Computed properties of Cs3LaIn2S6 (Cm)

Cs3LaIn2S6 was built from CsScS2 (R3m) by replacing 33.3% of the Sc by La in an ordered pattern, then replacing Sc by In.

r2SCAN: meta-GGA DFT (our DFT code), gave the structure
HSE06: hybrid DFT (VASP), at the r2SCAN geometry
PBEsol: plane-wave DFT (our DFT code), relaxed for itself
PET-OMat-S: machine-learned potential, relaxed for itself

Computing times, on virtual CPUs of a shared AMD EPYC server
Method | k-points | One run
r2SCAN (our DFT code) | 4×4×3 | 80 s on 1 CPU
PBEsol (our DFT code) | 4×4×3 | 52 s on 1 CPU
r2SCAN+SOC (our DFT code) | 4×4×3 | 12 min on 6 CPUs
DD-r2SCANH (VASP) | 2×2×2 | not given
HSE06 (VASP) | 3×3×2 | not given
PET-OMat-S | n/a | under 1 s on 1 CPU
One run is the wall time to compute the 12-atom cell from scratch, at fixed geometry with those k-points, plus any analysis of its bands, orbitals and charges, which differs between methods. One run of DD-r2SCANH (VASP) leaves out the run for its permittivity. Semilocal runs correct the energies, forces and stresses of HSE06 (VASP) for a coarse k-mesh, and a single run's time leaves them out.

The formation energy's elemental references include the S8 molecule. The HSE06 k-mesh is coarse, which can put its gap about 0.05 eV off.

The crystal is monoclinic, Cm (No. 8), with a = 7.030 Å, b = 12.168 Å, c = 8.451 Å, β = 106.2°. Its sites are S 4b (0.218, 0.3231, 0.687), 2a (0.250, 0, 0.686), 2a (0.416, 0, 0.324), 4b (0.454, 0.3199, 0.324); La 2a (0.834, 0, 0.501); In 4b (0.336, 0.1667, 0.506); Cs 4b (0.166, 0.1647, 0.003), 2a (0.670, 0, 0.998).

Property | Method and value
Band gap (eV) | r2SCAN gives 2.48, HSE06 gives 2.89, PBEsol gives 2.02
Formation energy (eV/atom) | r2SCAN gives −1.421, PBEsol gives −1.208, PET-OMat-S gives −1.156
Volume per atom (Å³) | r2SCAN gives 28.93, PBEsol gives 27.91, PET-OMat-S gives 29.54
Mean static permittivity | r2SCAN gives 14.1, PBEsol gives 15.0
Bulk modulus (GPa) | PBEsol gives 42, PET-OMat-S gives 37
Harmonic-mean electron mass (m_e) | r2SCAN gives 0.345, HSE06 gives 0.306, PBEsol gives 0.297
Harmonic-mean hole mass (m_e) | HSE06 gives 1.46

In r2SCAN the gap is nearly direct; the valence edge is mainly S p. The hybrid DD-r2SCANH in the program VASP disagrees on the band gap, giving 3.63 eV.

At 0 K, r2SCAN finds no imaginary vibration at the zone centre.